Relaxed structures: TiGe2

The crystal structure of TiGe2 was changed from Fddd to Immm, MoSi2 type or Cmcm. The composition was held, and the atoms and the lattice relaxed within each structure's symmetry.

TiGe2 (Fddd), relaxed in optB88-vdW (CP2K):
{"group": "Fddd", "origin": 2, "cell": {"a": 5.183, "b": 8.825, "c": 8.838}, "sites": [["Ge", "16f", 0.125, 0.298, 0.125], ["Ti", "8b", 0.125, 0.125, 0.625]]}

TiGe2 (Immm), relaxed in r2SCAN (VASP):
{"group": "Immm", "cell": {"a": 3.095, "b": 3.54, "c": 8.75}, "sites": [["Ge", "4i", 0, 0, 0.3377], ["Ti", "2a", 0, 0, 0]]}

TiGe2 (Immm), relaxed in optB88-vdW (CP2K):
{"group": "Immm", "cell": {"a": 3.146, "b": 3.62, "c": 8.99}, "sites": [["Ge", "4i", 0, 0, 0.3417], ["Ti", "2a", 0, 0, 0]]}

TiGe2 (I4/mmm), unstable to distortion according to a learned potential, relaxed in optB88-vdW (CP2K):
{"group": "I4/mmm", "cell": {"a": 3.425, "c": 8.767}, "sites": [["Ge", "4e", 0, 0, 0.3418], ["Ti", "2a", 0, 0, 0]]}

TiGe2 (Cmcm), relaxed in r2SCAN (VASP):
{"group": "Cmcm", "cell": {"a": 3.656, "b": 14.346, "c": 3.677}, "sites": [["Ge", "4c", 0, 0.2503, 0.25], ["Ge", "4c", 0, 0.4386, 0.75], ["Ti", "4c", 0, 0.1062, 0.75]]}

TiGe2 (Cmcm), relaxed in PBEsol (GPAW):
{"group": "Cmcm", "cell": {"a": 3.643, "b": 14.08, "c": 3.676}, "sites": [["Ge", "4c", 0, 0.2502, 0.25], ["Ge", "4c", 0, 0.4367, 0.75], ["Ti", "4c", 0, 0.1046, 0.75]]}

TiGe2 (Cmcm), relaxed in optB88-vdW (CP2K):
{"group": "Cmcm", "cell": {"a": 3.722, "b": 14.611, "c": 3.746}, "sites": [["Ge", "4c", 0, 0.2503, 0.25], ["Ge", "4c", 0, 0.4372, 0.75], ["Ti", "4c", 0, 0.1063, 0.75]]}
